Relaxed structures from a DFT study of Al on C's site in C (Fd-3m)

They can include metastable forms and reference structures, such as a clean host or a free molecule. Learned potentials proposed many of the starting structures, and made any amorphous part.

A periodic cell (AlC279, charge -1), relaxed in r2SCAN:
280
Lattice="0 -7.1195 10.6792 -7.1195 -10.6792 0 10.6792 0 -7.1195" pbc="T T T"
Al 4.005 -10.234 -6.675
C 9.311 -1.369 -6.697
C 4.892 -7.558 -5.786
C 6.676 -5.781 -5.784
C 8.452 -4.007 -5.784
C 8.449 -0.445 -5.786
C 2.982 -9.212 -5.653
C 2.191 -10.212 -4.862
C 3.981 -8.42 -4.862
C 5.782 -6.672 -4.896
C 7.564 -4.894 -4.894
C 5.782 -3.115 -4.894
C 9.346 -3.116 -4.895
C 7.563 -1.334 -4.896
C 3.115 -11.122 -3.999
C 1.306 -9.347 -3.976
C 4.892 -9.344 -4
C 6.671 -7.565 -4.007
C 3.116 -7.535 -3.977
C 4.893 -5.779 -4.002
C 6.675 -4.003 -4.004
C 4.894 -2.225 -4.003
C 8.456 -2.223 -4.007
C 6.672 -0.446 -4.003
C 2.225 -12.013 -3.113
C 0.429 -10.231 -3.098
C 4.003 -10.232 -3.113
C 5.781 -8.454 -3.115
C 2.218 -8.447 -3.103
C 0.444 -6.672 -3.113
C 3.999 -6.657 -3.1
C 7.562 -6.676 -3.117
C 2.224 -4.891 -3.111
C 5.784 -4.892 -3.115
C 4.003 -3.113 -3.112
C 7.566 -3.113 -3.116
C 5.785 -1.336 -3.114
C 3.114 -12.906 -2.223
C -2.222 -11.124 -2.226
C 1.332 -11.124 -2.221
C 4.895 -11.122 -2.225
C -0.454 -9.344 -2.215
C 3.111 -9.342 -2.222
C 1.332 -7.561 -2.218
C 4.89 -7.56 -2.224
C -0.443 -5.783 -2.224
C 3.115 -5.774 -2.215
C 6.673 -5.784 -2.227
C 1.336 -4.005 -2.225
C 4.895 -4.002 -2.223
C 8.454 -4.004 -2.227
C 3.114 -2.223 -2.222
C 6.676 -2.225 -2.225
C 2.224 -13.795 -1.335
C 0.445 -12.015 -1.333
C 4.005 -12.009 -1.339
C -1.338 -10.233 -1.329
C 2.222 -10.233 -1.333
C 5.783 -10.233 -1.335
C 0.442 -8.452 -1.33
C 4.002 -8.453 -1.334
C 7.561 -8.455 -1.338
C -3.104 -8.448 -1.339
C -1.331 -6.671 -1.334
C 2.223 -6.671 -1.33
C 5.779 -6.675 -1.339
C 0.446 -4.894 -1.334
C 4.005 -4.89 -1.329
C 7.565 -4.895 -1.338
C 2.225 -3.115 -1.331
C 5.787 -3.114 -1.334
C 4.007 -1.334 -1.332
C 4.894 -12.895 -0.454
C 6.664 -7.564 -0.455
C 8.452 -5.786 -0.45
C 3.115 -14.683 -0.448
C 1.334 -12.905 -0.444
C -3.998 -11.123 -0.443
C -0.445 -11.124 -0.443
C 3.112 -11.123 -0.446
C -2.224 -9.342 -0.442
C 1.333 -9.343 -0.443
C 4.891 -9.343 -0.446
C -0.445 -7.562 -0.442
C 3.113 -7.563 -0.443
C -3.977 -7.535 -0.442
C -2.216 -5.775 -0.444
C 1.336 -5.783 -0.442
C 4.894 -5.785 -0.444
C -0.443 -4.005 -0.445
C 3.119 -4.005 -0.441
C 6.677 -4.006 -0.445
C 1.335 -2.229 -0.442
C 4.9 -2.227 -0.444
C 0.447 -13.796 0.446
C 4.007 -13.778 0.428
C -1.332 -12.015 0.447
C 2.223 -12.013 0.445
C 5.784 -12.011 0.441
C -3.112 -10.233 0.448
C 0.444 -10.233 0.446
C 4.002 -10.234 0.443
C -1.334 -8.452 0.447
C 2.224 -8.454 0.446
C 5.78 -8.456 0.441
C -4.862 -8.42 0.423
C -3.099 -6.658 0.442
C 0.445 -6.673 0.448
C 4.004 -6.675 0.446
C 7.55 -6.68 0.428
C -1.33 -4.891 0.445
C 2.226 -4.895 0.448
C 5.789 -4.9 0.445
C 9.346 -4.897 0.443
C 0.447 -3.117 0.446
C 4.022 -3.13 0.45
C 2.259 -1.367 0.469
C 1.337 -14.687 1.335
C -3.975 -12.932 1.334
C -0.443 -12.906 1.335
C 3.113 -12.901 1.331
C -2.221 -11.125 1.338
C 1.334 -11.122 1.334
C 4.891 -11.124 1.332
C -4 -9.344 1.335
C -0.444 -9.342 1.337
C 3.114 -9.344 1.334
C 6.667 -9.347 1.331
C -2.222 -7.56 1.336
C 1.335 -7.564 1.336
C 4.893 -7.566 1.334
C 8.426 -7.563 1.305
C -0.444 -5.784 1.338
C 3.116 -5.786 1.337
C 6.674 -5.789 1.331
C 10.236 -5.787 1.328
C 1.338 -4.008 1.339
C 4.904 -4.014 1.335
C -0.443 -2.23 1.335
C -5.653 -11.256 1.468
C 4.027 -15.541 2.191
C -1.331 -13.798 2.226
C 2.225 -13.793 2.225
C -3.103 -12.019 2.231
C 0.445 -12.013 2.224
C 4.002 -12.013 2.223
C -1.333 -10.233 2.226
C 2.224 -10.233 2.224
C 5.779 -10.238 2.222
C -3.114 -8.454 2.224
C 0.446 -8.453 2.226
C 4.003 -8.455 2.224
C 7.553 -8.462 2.218
C -1.333 -6.674 2.227
C 2.226 -6.676 2.226
C 5.784 -6.678 2.223
C 9.312 -6.699 2.19
C 0.447 -4.897 2.227
C 4.008 -4.899 2.226
C 7.565 -4.898 2.225
C 2.232 -3.126 2.232
C -6.652 -12.048 2.259
C -4.862 -10.256 2.258
C 1.33 -16.467 3.114
C -0.446 -14.684 3.114
C 3.115 -14.679 3.115
C -5.787 -12.933 3.144
C -2.219 -12.906 3.116
C 1.332 -12.901 3.113
C 4.892 -12.903 3.113
C -3.976 -11.12 3.143
C -0.444 -11.123 3.115
C 3.113 -11.123 3.113
C 6.664 -11.133 3.114
C 8.425 -9.374 3.117
C -2.221 -9.343 3.118
C 1.335 -9.344 3.115
C 4.893 -9.346 3.113
C -0.443 -7.563 3.116
C 3.115 -7.565 3.115
C 6.671 -7.568 3.112
C -2.226 -5.785 3.115
C 1.336 -5.786 3.117
C 4.896 -5.788 3.114
C -0.445 -4.009 3.118
C 3.118 -4.011 3.118
C -1.335 -15.575 4.003
C 2.191 -15.541 4.026
C -3.112 -13.796 4.005
C 0.43 -13.78 4.006
C 4.002 -13.791 4.004
C -4.889 -12.019 4.015
C -1.336 -12.011 4.007
C 2.224 -12.012 4.003
C 5.779 -12.017 4.004
C 7.548 -10.251 4.002
C -3.1 -10.235 4.02
C 0.445 -10.234 4.004
C 4.003 -10.235 4.003
C -1.333 -8.454 4.005
C 2.226 -8.456 4.004
C 5.783 -8.457 4.003
C 0.447 -6.676 4.006
C 4.007 -6.677 4.004
C 7.563 -6.676 4.002
C -1.335 -4.897 4.005
C 2.228 -4.9 4.008
C 0.448 -3.132 4.021
C -0.445 -16.464 4.893
C -2.223 -14.685 4.893
C 1.306 -14.656 4.891
C -4.002 -12.906 4.898
C -0.452 -12.898 4.892
C 3.112 -12.9 4.896
C -2.218 -11.122 4.902
C 1.335 -11.124 4.893
C 4.893 -11.124 4.895
C -4.005 -9.343 4.896
C -0.444 -9.344 4.894
C 3.115 -9.345 4.893
C 6.67 -9.348 4.894
C -2.226 -7.565 4.893
C 1.337 -7.566 4.894
C 4.895 -7.567 4.894
C -0.445 -5.786 4.894
C 3.117 -5.788 4.894
C 1.335 -4.015 4.903
C -3.111 -15.575 5.781
C 0.435 -15.569 5.789
C -4.892 -13.795 5.784
C -1.338 -13.792 5.785
C 2.219 -13.783 5.789
C -3.113 -12.014 5.787
C 0.443 -12.015 5.781
C 4.003 -12.011 5.785
C -1.331 -10.237 5.785
C 2.225 -10.234 5.783
C 0.446 -8.456 5.783
C 4.005 -8.456 5.783
C -1.335 -6.676 5.782
C 2.227 -6.677 5.784
C 5.788 -6.675 5.78
C 0.446 -4.9 5.788
C -2.215 -16.465 6.666
C -4.001 -14.684 6.67
C -0.449 -14.681 6.676
C -2.225 -12.905 6.675
C 1.333 -12.899 6.676
C -4.006 -11.122 6.673
C -0.443 -11.131 6.668
C 3.114 -11.122 6.676
C -2.227 -9.346 6.669
C 1.336 -9.347 6.671
C -0.446 -7.567 6.67
C 3.119 -7.566 6.671
C 1.337 -5.787 6.673
C -3.098 -17.351 7.549
C -4.888 -15.57 7.554
C -1.335 -15.571 7.565
C -3.114 -13.794 7.564
C -1.335 -12.017 7.562
C -3.116 -10.235 7.562
C 0.444 -10.249 7.55
C -1.34 -8.461 7.553
C 2.225 -8.454 7.563
C 0.446 -6.677 7.562
C -3.975 -16.467 8.427
C -5.788 -14.656 8.425
C -0.441 -9.373 8.426
C 1.335 -7.564 8.449
C -2.22 -14.681 8.454
C -4.004 -12.9 8.451
C -2.227 -11.128 8.451
C -4.861 -17.331 9.312
C -4.891 -13.783 9.338
C -3.115 -12.014 9.342
C -1.339 -10.245 9.339
C 0.424 -8.488 9.312
C -5.653 -16.332 10.102
C -0.577 -7.697 10.102

A periodic cell (AlC279, charge +1, atomic moments summing to 1.5 μB), relaxed in r2SCAN:
280
Lattice="0 -7.1195 10.6792 -7.1195 -10.6792 0 10.6792 0 -7.1195" pbc="T T T"
Al 3.998 -10.225 -6.668
C 9.323 -1.357 -6.679
C 4.887 -7.556 -5.783
C 6.673 -5.781 -5.784
C 8.452 -4.007 -5.784
C 8.447 -0.438 -5.781
C 2.983 -9.215 -5.646
C 2.184 -10.209 -4.852
C 3.978 -8.414 -4.853
C 5.781 -6.672 -4.893
C 7.562 -4.895 -4.893
C 5.782 -3.114 -4.894
C 9.343 -3.118 -4.893
C 7.561 -1.334 -4.894
C 3.111 -11.119 -3.993
C 1.303 -9.343 -3.97
C 4.887 -9.341 -3.995
C 6.67 -7.565 -4.006
C 3.113 -7.533 -3.971
C 4.892 -5.779 -4.001
C 6.674 -4.003 -4.005
C 4.893 -2.225 -4.005
C 8.455 -2.222 -4.005
C 6.671 -0.444 -4.002
C 2.222 -12.013 -3.111
C 0.427 -10.23 -3.096
C 4.001 -10.231 -3.108
C 5.78 -8.453 -3.112
C 2.215 -8.445 -3.099
C 0.443 -6.672 -3.112
C 3.998 -6.657 -3.097
C 7.561 -6.675 -3.116
C 2.224 -4.892 -3.111
C 5.783 -4.892 -3.115
C 4.003 -3.114 -3.114
C 7.564 -3.113 -3.116
C 5.784 -1.336 -3.115
C 3.114 -12.905 -2.221
C -2.221 -11.125 -2.227
C 1.331 -11.123 -2.218
C 4.894 -11.123 -2.221
C -0.454 -9.343 -2.213
C 3.109 -9.341 -2.218
C 1.33 -7.559 -2.215
C 4.889 -7.561 -2.221
C -0.444 -5.784 -2.224
C 3.115 -5.775 -2.214
C 6.672 -5.784 -2.227
C 1.335 -4.007 -2.226
C 4.894 -4.003 -2.223
C 8.454 -4.003 -2.227
C 3.114 -2.224 -2.225
C 6.676 -2.224 -2.225
C 2.222 -13.794 -1.336
C 0.444 -12.015 -1.332
C 4.002 -12.01 -1.336
C -1.339 -10.234 -1.329
C 2.221 -10.232 -1.331
C 5.782 -10.233 -1.333
C 0.44 -8.452 -1.328
C 4.001 -8.453 -1.331
C 7.56 -8.455 -1.338
C -3.107 -8.45 -1.34
C -1.333 -6.672 -1.334
C 2.223 -6.671 -1.328
C 5.78 -6.674 -1.337
C 0.445 -4.896 -1.333
C 4.004 -4.891 -1.329
C 7.563 -4.894 -1.339
C 2.225 -3.118 -1.335
C 5.786 -3.115 -1.336
C 4.007 -1.336 -1.336
C 4.895 -12.897 -0.453
C 6.666 -7.566 -0.453
C -3.981 -7.539 -0.45
C 8.452 -5.784 -0.452
C 3.114 -14.682 -0.45
C 1.335 -12.905 -0.443
C -3.993 -11.124 -0.446
C -0.444 -11.124 -0.443
C 3.112 -11.123 -0.443
C -2.223 -9.342 -0.443
C 1.333 -9.343 -0.441
C 4.891 -9.344 -0.444
C -0.445 -7.562 -0.441
C 3.113 -7.563 -0.442
C -2.22 -5.779 -0.446
C 1.334 -5.784 -0.442
C 4.894 -5.785 -0.444
C -0.446 -4.008 -0.446
C 3.117 -4.007 -0.441
C 6.676 -4.006 -0.446
C 1.336 -2.238 -0.446
C 4.9 -2.227 -0.445
C 0.445 -13.796 0.445
C 4.003 -13.781 0.431
C -1.333 -12.015 0.446
C 2.222 -12.013 0.445
C 5.782 -12.011 0.443
C -3.112 -10.235 0.446
C 0.443 -10.233 0.447
C 4.001 -10.234 0.445
C -1.335 -8.453 0.447
C 2.223 -8.454 0.447
C 5.78 -8.455 0.443
C -4.876 -8.432 0.435
C -3.106 -6.663 0.446
C 0.444 -6.674 0.448
C 4.003 -6.675 0.446
C 7.553 -6.675 0.431
C -1.334 -4.894 0.447
C 2.225 -4.896 0.448
C 5.787 -4.899 0.444
C 9.343 -4.895 0.439
C 0.445 -3.12 0.446
C 4.018 -3.128 0.446
C 2.253 -1.365 0.456
C 1.337 -14.686 1.336
C -3.973 -12.936 1.341
C -0.443 -12.906 1.336
C 3.114 -12.901 1.333
C -2.22 -11.126 1.338
C 1.334 -11.123 1.335
C 4.891 -11.124 1.333
C -3.998 -9.346 1.334
C -0.444 -9.343 1.337
C 3.113 -9.344 1.335
C 6.667 -9.348 1.331
C -2.223 -7.563 1.336
C 1.334 -7.564 1.336
C 4.892 -7.565 1.335
C 8.429 -7.571 1.305
C -0.446 -5.786 1.337
C 3.115 -5.786 1.337
C 6.673 -5.788 1.333
C 10.236 -5.784 1.32
C 1.337 -4.01 1.339
C 4.903 -4.014 1.336
C -0.443 -2.236 1.337
C -5.641 -11.276 1.473
C 4.013 -15.546 2.194
C -1.333 -13.797 2.224
C 2.223 -13.792 2.224
C -3.106 -12.019 2.23
C 0.444 -12.013 2.224
C 4.002 -12.013 2.224
C -4.877 -10.243 2.249
C -1.334 -10.234 2.226
C 2.223 -10.233 2.224
C 5.78 -10.236 2.224
C -3.116 -8.454 2.226
C 0.445 -8.454 2.226
C 4.003 -8.455 2.225
C 7.554 -8.459 2.22
C -1.336 -6.675 2.227
C 2.224 -6.676 2.225
C 5.782 -6.677 2.224
C 9.322 -6.682 2.199
C 0.444 -4.897 2.227
C 4.007 -4.899 2.226
C 7.563 -4.896 2.224
C 2.229 -3.126 2.231
C -6.668 -12.04 2.254
C 1.329 -16.463 3.12
C -0.446 -14.684 3.116
C 3.114 -14.676 3.118
C -5.78 -12.933 3.145
C -2.218 -12.908 3.118
C 1.332 -12.9 3.114
C 4.893 -12.901 3.112
C -3.979 -11.13 3.142
C -0.445 -11.124 3.114
C 3.113 -11.123 3.113
C 6.666 -11.13 3.112
C 8.429 -9.37 3.108
C -2.223 -9.344 3.116
C 1.334 -9.344 3.114
C 4.892 -9.345 3.113
C -0.445 -7.564 3.115
C 3.114 -7.565 3.114
C 6.671 -7.567 3.113
C -2.227 -5.785 3.115
C 1.335 -5.787 3.115
C 4.895 -5.788 3.115
C -0.445 -4.009 3.117
C 3.119 -4.013 3.119
C -1.337 -15.574 4.003
C 2.188 -15.536 4.026
C -3.115 -13.795 4.005
C 0.43 -13.78 4.006
C 4.001 -13.789 4.006
C -4.893 -12.018 4.015
C -1.338 -12.011 4.006
C 2.223 -12.012 4.004
C 5.779 -12.015 4.006
C -3.107 -10.232 4.015
C 0.444 -10.234 4.004
C 4.003 -10.235 4.003
C 7.552 -10.246 4.007
C -1.336 -8.454 4.004
C 2.224 -8.456 4.003
C 5.782 -8.456 4.003
C 0.444 -6.676 4.004
C 4.004 -6.677 4.004
C 7.559 -6.674 4.004
C -1.337 -4.896 4.004
C 2.225 -4.899 4.006
C 0.443 -3.128 4.018
C -0.447 -16.462 4.895
C -2.223 -14.684 4.893
C 1.307 -14.655 4.897
C -4.001 -12.907 4.9
C -0.452 -12.899 4.893
C 3.11 -12.898 4.897
C -2.222 -11.124 4.899
C 1.334 -11.124 4.893
C 4.892 -11.122 4.895
C -4.007 -9.343 4.897
C -0.445 -9.344 4.892
C 3.115 -9.345 4.891
C 6.67 -9.345 4.895
C -2.228 -7.565 4.892
C 1.335 -7.566 4.891
C 4.894 -7.566 4.893
C -0.446 -5.786 4.892
C 3.116 -5.787 4.893
C 1.336 -4.013 4.901
C -3.113 -15.574 5.78
C 0.432 -15.567 5.792
C -4.895 -13.794 5.784
C -1.34 -13.791 5.785
C 2.217 -13.781 5.793
C -3.115 -12.014 5.788
C 0.442 -12.015 5.781
C 4.003 -12.011 5.786
C -1.334 -10.236 5.783
C 2.225 -10.235 5.781
C 0.445 -8.456 5.781
C 4.004 -8.456 5.781
C -1.337 -6.676 5.78
C 2.225 -6.677 5.781
C 5.786 -6.675 5.78
C 0.443 -4.899 5.784
C -2.216 -16.463 6.666
C -4 -14.683 6.667
C -0.45 -14.68 6.678
C -2.226 -12.905 6.675
C 1.332 -12.897 6.678
C -4.006 -11.123 6.673
C -0.445 -11.132 6.667
C 3.113 -11.122 6.675
C -2.229 -9.348 6.666
C 1.335 -9.348 6.667
C -0.447 -7.567 6.666
C 3.118 -7.566 6.667
C 1.337 -5.785 6.669
C -3.1 -17.354 7.548
C 0.446 -10.248 7.549
C -4.89 -15.57 7.552
C -1.337 -15.572 7.565
C -3.117 -13.794 7.564
C -1.336 -12.017 7.562
C -3.117 -10.235 7.563
C -1.34 -8.461 7.552
C 2.226 -8.457 7.558
C 0.445 -6.677 7.556
C -3.972 -16.462 8.419
C -5.781 -14.657 8.423
C -4.004 -12.899 8.45
C -2.228 -11.13 8.449
C -0.449 -9.378 8.419
C 1.337 -7.566 8.437
C -2.22 -14.68 8.453
C -4.862 -17.341 9.307
C -4.893 -13.785 9.339
C -3.116 -12.014 9.343
C -1.339 -10.244 9.339
C 0.436 -8.488 9.309
C -5.641 -16.335 10.079
C -0.58 -7.72 10.076

A periodic cell (AlC279, atomic moments summing to 0.7 μB), relaxed in r2SCAN:
280
Lattice="0 -7.1195 10.6792 -7.1195 -10.6792 0 10.6792 0 -7.1195" pbc="T T T"
Al 3.989 -10.234 -6.676
C 9.305 -1.368 -6.697
C 4.89 -7.558 -5.783
C 6.674 -5.781 -5.784
C 8.451 -4.006 -5.785
C 8.445 -0.444 -5.786
C 2.984 -9.216 -5.643
C 2.183 -10.21 -4.858
C 3.98 -8.418 -4.856
C 5.782 -6.672 -4.894
C 7.563 -4.894 -4.894
C 5.781 -3.115 -4.894
C 9.343 -3.115 -4.896
C 7.56 -1.334 -4.896
C 3.11 -11.118 -3.996
C 1.302 -9.345 -3.973
C 4.891 -9.342 -3.995
C 6.671 -7.564 -4.006
C 3.114 -7.534 -3.973
C 4.892 -5.779 -4.002
C 6.674 -4.003 -4.005
C 4.892 -2.225 -4.004
C 8.454 -2.222 -4.007
C 6.67 -0.445 -4.003
C 2.223 -12.012 -3.113
C 0.426 -10.231 -3.097
C 4.001 -10.232 -3.11
C 5.781 -8.454 -3.113
C 2.215 -8.447 -3.101
C 0.442 -6.672 -3.113
C 3.998 -6.656 -3.098
C 7.561 -6.675 -3.117
C 2.223 -4.891 -3.111
C 5.783 -4.892 -3.115
C 4.002 -3.113 -3.113
C 7.564 -3.113 -3.116
C 5.784 -1.336 -3.115
C 3.113 -12.905 -2.222
C -2.221 -11.125 -2.227
C 1.331 -11.123 -2.22
C 4.893 -11.123 -2.221
C -0.454 -9.343 -2.214
C 3.109 -9.341 -2.219
C 1.33 -7.56 -2.216
C 4.889 -7.56 -2.222
C -0.444 -5.783 -2.224
C 3.114 -5.774 -2.214
C 6.672 -5.783 -2.227
C 1.334 -4.006 -2.226
C 4.894 -4.002 -2.224
C 8.453 -4.004 -2.227
C 3.113 -2.223 -2.223
C 6.676 -2.225 -2.225
C 2.223 -13.795 -1.335
C 0.444 -12.015 -1.333
C 4.001 -12.011 -1.335
C -1.338 -10.234 -1.329
C 2.221 -10.233 -1.331
C 5.781 -10.233 -1.333
C 0.441 -8.452 -1.329
C 4 -8.453 -1.333
C 7.56 -8.456 -1.338
C -3.104 -8.448 -1.339
C -1.333 -6.671 -1.334
C 2.222 -6.67 -1.329
C 5.778 -6.674 -1.339
C 0.444 -4.894 -1.334
C 4.003 -4.889 -1.33
C 7.563 -4.895 -1.338
C 2.223 -3.114 -1.334
C 5.786 -3.115 -1.335
C 4.008 -1.335 -1.335
C 6.662 -7.564 -0.455
C 8.45 -5.786 -0.451
C 3.114 -14.684 -0.448
C 1.334 -12.906 -0.443
C 4.894 -12.899 -0.45
C -3.991 -11.123 -0.446
C -0.444 -11.125 -0.443
C 3.111 -11.124 -0.443
C -2.221 -9.342 -0.443
C 1.333 -9.343 -0.442
C 4.889 -9.344 -0.445
C -0.445 -7.562 -0.442
C 3.112 -7.563 -0.442
C -3.975 -7.536 -0.445
C -2.218 -5.776 -0.445
C 1.334 -5.783 -0.442
C 4.892 -5.784 -0.444
C -0.446 -4.004 -0.447
C 3.116 -4.005 -0.442
C 6.676 -4.006 -0.446
C 1.332 -2.228 -0.446
C 4.901 -2.227 -0.444
C 0.446 -13.797 0.446
C 4.003 -13.785 0.435
C -1.332 -12.015 0.446
C 2.222 -12.014 0.446
C 5.782 -12.012 0.443
C -3.11 -10.234 0.447
C 0.444 -10.233 0.447
C 4.001 -10.235 0.445
C -1.334 -8.452 0.448
C 2.223 -8.454 0.447
C 5.777 -8.457 0.442
C -4.864 -8.426 0.433
C -3.101 -6.66 0.445
C 0.444 -6.672 0.448
C 4.002 -6.675 0.446
C 7.546 -6.68 0.427
C -1.333 -4.891 0.445
C 2.224 -4.894 0.447
C 5.786 -4.899 0.444
C 9.343 -4.898 0.442
C 0.444 -3.115 0.444
C 4.018 -3.126 0.447
C 2.254 -1.359 0.457
C 1.336 -14.688 1.336
C -3.974 -12.93 1.338
C -0.443 -12.906 1.336
C 3.113 -12.903 1.334
C -2.218 -11.125 1.338
C 1.334 -11.124 1.335
C 4.89 -11.125 1.334
C -3.991 -9.342 1.337
C -0.443 -9.342 1.337
C 3.113 -9.344 1.335
C 6.665 -9.348 1.331
C -2.221 -7.56 1.336
C 1.334 -7.563 1.336
C 4.89 -7.566 1.334
C 8.421 -7.565 1.303
C -0.445 -5.783 1.336
C 3.113 -5.785 1.336
C 6.67 -5.788 1.331
C 10.231 -5.791 1.327
C 1.335 -4.006 1.337
C 4.902 -4.013 1.335
C -0.447 -2.228 1.329
C -5.629 -11.253 1.474
C 4.013 -15.558 2.204
C -1.333 -13.797 2.225
C 2.224 -13.795 2.226
C -6.668 -12.031 2.245
C -3.104 -12.018 2.231
C 0.445 -12.014 2.225
C 4.001 -12.015 2.225
C -1.332 -10.233 2.226
C 2.223 -10.234 2.225
C 5.777 -10.238 2.223
C -3.112 -8.453 2.227
C 0.445 -8.453 2.226
C 4.001 -8.456 2.225
C 7.548 -8.463 2.217
C -1.334 -6.674 2.226
C 2.224 -6.675 2.225
C 5.78 -6.677 2.223
C 9.304 -6.701 2.187
C 0.444 -4.895 2.225
C 4.005 -4.898 2.225
C 7.562 -4.899 2.224
C 2.229 -3.123 2.229
C -4.864 -10.247 2.257
C 1.327 -16.469 3.115
C -0.447 -14.685 3.115
C 3.112 -14.683 3.12
C -5.782 -12.925 3.138
C -2.218 -12.907 3.118
C 1.332 -12.902 3.115
C 4.891 -12.905 3.114
C -3.973 -11.124 3.146
C -0.444 -11.124 3.115
C 3.112 -11.124 3.114
C 6.663 -11.133 3.114
C 8.422 -9.373 3.114
C -2.22 -9.342 3.118
C 1.334 -9.344 3.115
C 4.89 -9.346 3.113
C -0.444 -7.563 3.115
C 3.113 -7.565 3.114
C 6.668 -7.568 3.112
C -2.227 -5.784 3.114
C 1.335 -5.785 3.115
C 4.893 -5.787 3.114
C -0.446 -4.007 3.115
C 3.117 -4.01 3.117
C -1.338 -15.576 4.003
C 2.187 -15.544 4.025
C -3.115 -13.795 4.005
C 0.429 -13.782 4.006
C 4.001 -13.794 4.006
C -4.892 -12.016 4.015
C -1.336 -12.011 4.007
C 2.223 -12.014 4.005
C 5.777 -12.018 4.005
C 7.545 -10.251 4.001
C -3.103 -10.233 4.018
C 0.445 -10.235 4.004
C 4.002 -10.236 4.004
C -1.334 -8.453 4.005
C 2.224 -8.455 4.003
C 5.78 -8.457 4.003
C 0.445 -6.675 4.004
C 4.004 -6.676 4.003
C 7.558 -6.676 4.003
C -1.337 -4.896 4.004
C 2.224 -4.898 4.006
C 0.443 -3.125 4.015
C -0.448 -16.464 4.894
C -2.224 -14.685 4.893
C 1.306 -14.659 4.895
C -4.002 -12.906 4.899
C -0.452 -12.899 4.893
C 3.111 -12.901 4.897
C -2.22 -11.123 4.901
C 1.334 -11.124 4.893
C 4.891 -11.124 4.895
C -4.006 -9.343 4.897
C -0.444 -9.344 4.893
C 3.114 -9.346 4.892
C 6.668 -9.347 4.893
C -2.228 -7.565 4.892
C 1.335 -7.566 4.892
C 4.892 -7.567 4.893
C -0.447 -5.786 4.892
C 3.115 -5.787 4.893
C 1.335 -4.01 4.899
C -3.114 -15.575 5.78
C 0.431 -15.568 5.79
C -4.895 -13.795 5.784
C -1.34 -13.793 5.785
C 2.217 -13.784 5.791
C -3.115 -12.014 5.788
C 0.442 -12.016 5.781
C 4.002 -12.012 5.786
C -1.334 -10.237 5.784
C 2.225 -10.235 5.783
C 0.445 -8.456 5.781
C 4.003 -8.456 5.783
C -1.337 -6.676 5.78
C 2.224 -6.677 5.782
C 5.785 -6.675 5.78
C 0.443 -4.898 5.784
C -2.217 -16.464 6.666
C -4.002 -14.684 6.669
C -0.45 -14.681 6.677
C -2.226 -12.905 6.675
C 1.332 -12.899 6.678
C -4.007 -11.123 6.674
C -0.444 -11.132 6.667
C 3.113 -11.123 6.676
C -2.229 -9.347 6.668
C 1.334 -9.347 6.669
C -0.449 -7.568 6.668
C 3.117 -7.566 6.669
C 1.335 -5.786 6.67
C -3.101 -17.353 7.549
C 0.442 -10.25 7.548
C -4.89 -15.572 7.554
C -1.336 -15.571 7.565
C -3.117 -13.794 7.564
C -1.337 -12.017 7.562
C -3.119 -10.236 7.562
C -1.343 -8.462 7.551
C 2.224 -8.455 7.561
C 0.443 -6.678 7.559
C -3.972 -16.464 8.424
C -5.782 -14.665 8.432
C -0.444 -9.374 8.423
C 1.333 -7.566 8.444
C -2.22 -14.68 8.453
C -4.005 -12.9 8.451
C -2.228 -11.128 8.45
C -4.862 -17.338 9.311
C -4.892 -13.787 9.341
C -3.117 -12.015 9.343
C -1.343 -10.245 9.338
C 0.421 -8.49 9.304
C -5.629 -16.337 10.099
C -0.576 -7.696 10.095
